Relaxed structures: SrPd2Ga5

In SrPd2Ga5, one Sr atom in 4 was replaced by Na, Ba or La. All runs used one cell of 32 atoms, in which the atoms and the lattice relaxed.

SrPd2Ga5 (Immm), relaxed in r2SCAN:
{"group": "Immm", "cell": {"a": 4.123, "b": 7.219, "c": 10.093}, "sites": [["Ga", "2d", 0, 0.5, 0], ["Ga", "8l", 0, 0.1908, 0.3538], ["Pd", "4j", 0, 0.5, 0.2385], ["Sr", "2a", 0, 0, 0]]}

SrPd2Ga5 (Immm), relaxed in PBEsol:
{"group": "Immm", "cell": {"a": 4.076, "b": 7.216, "c": 10.03}, "sites": [["Ga", "2d", 0, 0.5, 0], ["Ga", "8l", 0, 0.1916, 0.3542], ["Pd", "4j", 0, 0.5, 0.2396], ["Sr", "2a", 0, 0, 0]]}

Na substituting for Sr in SrPd2Ga5 (Immm), 1 in 4, relaxed in r2SCAN:
{"group": "Fmmm", "cell": {"a": 8.142, "b": 14.504, "c": 20.181}, "sites": [["Ga", "8d", 0.25, 0, 0.25], ["Ga", "8h", 0, 0.2487, 0.5], ["Ga", "16m", 0, 0.0947, 0.3228], ["Ga", "16m", 0, 0.0965, 0.1757], ["Ga", "32p", 0.2453, 0.153, 0.0716], ["Na", "4a", 0, 0, 0], ["Pd", "16m", 0, 0.2479, 0.3806], ["Pd", "16n", 0.2479, 0, 0.1304], ["Sr", "4b", 0, 0, 0.5], ["Sr", "8f", 0.25, 0.25, 0.25]]}

Na substituting for Sr in SrPd2Ga5 (Immm), 1 in 4, relaxed in PBEsol:
{"group": "Fmmm", "cell": {"a": 8.035, "b": 14.532, "c": 20.07}, "sites": [["Ga", "8d", 0.25, 0, 0.25], ["Ga", "8h", 0, 0.2469, 0.5], ["Ga", "16m", 0, 0.0952, 0.3236], ["Ga", "16m", 0, 0.0971, 0.177], ["Ga", "32p", 0.2457, 0.1527, 0.0716], ["Na", "4a", 0, 0, 0], ["Pd", "16m", 0, 0.2487, 0.38], ["Pd", "16n", 0.2466, 0, 0.1298], ["Sr", "4b", 0, 0, 0.5], ["Sr", "8f", 0.25, 0.25, 0.25]]}

Ba substituting for Sr in SrPd2Ga5 (Immm), 1 in 4, relaxed in r2SCAN:
{"group": "Fmmm", "cell": {"a": 8.312, "b": 14.442, "c": 20.264}, "sites": [["Ba", "4a", 0, 0, 0], ["Ga", "8d", 0.25, 0, 0.25], ["Ga", "8h", 0, 0.2484, 0.5], ["Ga", "16m", 0, 0.0941, 0.1785], ["Ga", "16m", 0, 0.0972, 0.3243], ["Ga", "32p", 0.2455, 0.1553, 0.4254], ["Pd", "16m", 0, 0.2459, 0.1189], ["Pd", "16n", 0.2463, 0, 0.3682], ["Sr", "4b", 0, 0, 0.5], ["Sr", "8f", 0.25, 0.25, 0.25]]}

Ba substituting for Sr in SrPd2Ga5 (Immm), 1 in 4, relaxed in PBEsol:
{"group": "Fmmm", "cell": {"a": 8.222, "b": 14.416, "c": 20.129}, "sites": [["Ba", "4a", 0, 0, 0], ["Ga", "8d", 0.25, 0, 0.25], ["Ga", "8h", 0, 0.2497, 0.5], ["Ga", "16m", 0, 0.0944, 0.1782], ["Ga", "16m", 0, 0.0974, 0.3237], ["Ga", "32p", 0.2459, 0.1549, 0.426], ["Pd", "16m", 0, 0.2465, 0.1194], ["Pd", "16n", 0.2461, 0, 0.3689], ["Sr", "4b", 0, 0, 0.5], ["Sr", "8f", 0.25, 0.25, 0.25]]}

La substituting for Sr in SrPd2Ga5 (Immm), 1 in 4, relaxed in r2SCAN:
{"group": "Fmmm", "cell": {"a": 8.25, "b": 14.397, "c": 20.118}, "sites": [["Ga", "8d", 0.25, 0, 0.25], ["Ga", "8h", 0, 0.2463, 0], ["Ga", "16m", 0, 0.095, 0.3231], ["Ga", "16m", 0, 0.0959, 0.1774], ["Ga", "32p", 0.25, 0.1547, 0.0725], ["La", "4a", 0, 0, 0], ["Pd", "16m", 0, 0.2496, 0.3808], ["Pd", "16n", 0.2482, 0, 0.13], ["Sr", "4b", 0, 0, 0.5], ["Sr", "8f", 0.25, 0.25, 0.25]]}

La substituting for Sr in SrPd2Ga5 (Immm), 1 in 4, relaxed in PBEsol:
{"group": "Fmmm", "cell": {"a": 8.17, "b": 14.38, "c": 19.988}, "sites": [["Ga", "8d", 0.25, 0, 0.25], ["Ga", "8h", 0, 0.2464, 0], ["Ga", "16m", 0, 0.0953, 0.323], ["Ga", "16m", 0, 0.0962, 0.1775], ["Ga", "32p", 0.25, 0.1543, 0.0722], ["La", "4a", 0, 0, 0], ["Pd", "16m", 0, 0.2496, 0.3802], ["Pd", "16n", 0.2483, 0, 0.1294], ["Sr", "4b", 0, 0, 0.5], ["Sr", "8f", 0.25, 0.25, 0.25]]}
